Cubic Zr6AgSn from first principles

Zr6AgSn was modelled from Zr6AuSn (Pm-3) by replacing Au by Ag.

r2SCAN: meta-GGA DFT (VASP), gave the structure
HSE06: hybrid DFT (VASP), at the r2SCAN geometry
PBEsol: plane-wave DFT (VASP), relaxed for itself
PET-OMAD-S: machine-learned potential, relaxed for itself

Computing times, on virtual CPUs of a shared AMD EPYC server
Method | k-points | One run
r2SCAN (VASP) | 7×7×7 | 4.2 min on 2 CPUs
PBEsol (VASP) | 7×7×7 | 89 s on 1 CPU
OFR2 (VASP) | 7×7×7 | 2.4 min on 2 CPUs
HSE06 (VASP) | 6×6×6 | 22 min on 16 CPUs
PET-OMAD-S | n/a | under 1 s on 1 CPU
One run is the wall time to compute the 8-atom cell from scratch, at fixed geometry with those k-points, plus any analysis of its bands, orbitals and charges, which differs between methods. HSE06 (VASP) takes its exact exchange from every second k-point along each axis.

HSE06 tends to make a metal's bands too wide and its moments too large, so a GGA is often nearer to measurement. The density of states is a broadened average over interpolated bands, and can be 20% or more from the value at the Fermi level itself.

data_Zr6AgSn
_symmetry_space_group_name_H-M 'Pm-3'
_symmetry_Int_Tables_number 200
_cell_length_a 5.587
_cell_length_b 5.587
_cell_length_c 5.587
_cell_angle_alpha 90
_cell_angle_beta 90
_cell_angle_gamma 90
loop_
_atom_site_label
_atom_site_fract_x
_atom_site_fract_y
_atom_site_fract_z
Zr1 0 0.5 0.2461
Sn1 0.5 0.5 0.5
Ag1 0 0 0

Property | r2SCAN | HSE06 | PBEsol | PET-OMAD-S
Formation energy (eV/atom) | −0.231 | n/a | −0.268 | −0.233
Volume per atom (Å³) | 21.80 | n/a | 20.99 | 21.00
Bulk modulus (GPa) | 106 | n/a | 112 | 100
Density of states at E_F (states/eV per atom) | 0.67 | 0.40 | 0.65 | n/a
Shear modulus (GPa) | 58 | n/a | 59 | 39
Debye temperature from elasticity (K) | 332 | n/a | 334 | 274
Highest phonon at Γ (cm⁻¹) | n/a | n/a | 250 | 209

It has no band gap in r2SCAN, and the states at the Fermi level are mainly Zr d. It has none in HSE06 either.

At 0 K, PBEsol finds no imaginary vibration at the zone centre.